Relaxed structures: LaRhSi3

Films of LaRhSi3 with (100) faces were cut to different thicknesses. Each has the bulk's composition, and bare surfaces. Indices refer to the conventional cell of the ordered crystal (I4mm). The in-plane lattice was held at the bulk's, and all atoms relaxed.

The (100) surface of LaRhSi3 (I4mm), 4.2 Å film, relaxed in PBEsol (GPAW):
10
Lattice="9.8071 0 0 0 4.2482 0 0 0 15.1199" pbc="T T F"
Si 7.212 0 6.385
Si 2.35 0 6.547
Rh 8.335 2.124 6.467
Si 0.962 2.124 6.604
La 4.776 2.124 6.581
Si 5.866 0 8.516
La 9.679 0 8.539
Si 7.254 2.124 8.573
Rh 3.431 0 8.653
Si 2.309 2.124 8.735

The (100) surface of LaRhSi3 (I4mm), 6.4 Å film, relaxed in PBEsol (GPAW):
15
Lattice="9.8071 0 0 0 4.2482 0 0 0 17.2397" pbc="T T F"
Si 2.344 0 6.436
Si 0.941 2.124 6.494
Si 7.265 0 6.583
La 4.831 2.124 6.597
Rh 8.314 2.124 6.609
Rh 3.377 0 8.62
Si 5.747 0 8.62
La 9.805 0 8.62
Si 2.303 2.124 8.62
Si 7.188 2.124 8.62
La 4.831 2.124 10.642
Rh 8.314 2.124 10.631
Si 7.265 0 10.657
Si 0.941 2.124 10.745
Si 2.344 0 10.804

The (100) surface of LaRhSi3 (I4mm), 8.5 Å film, relaxed in PBEsol (GPAW):
20
Lattice="9.8071 0 0 0 4.2482 0 0 0 19.3596" pbc="T T F"
Si 2.328 0 6.486
Si 7.241 0 6.543
Si 0.959 2.124 6.502
La 4.825 2.124 6.606
Rh 8.338 2.124 6.567
Si 5.754 0 8.6
La 9.801 0 8.615
Si 2.319 2.124 8.636
Si 7.229 2.124 8.578
Rh 3.381 0 8.671
Si 7.222 0 10.723
La 4.897 2.124 10.745
Rh 8.285 2.124 10.689
Si 2.325 0 10.782
Si 0.851 2.124 10.76
Rh 3.434 0 12.792
La 9.729 0 12.754
Si 2.337 2.124 12.816
Si 5.862 0 12.858
Si 7.231 2.124 12.874
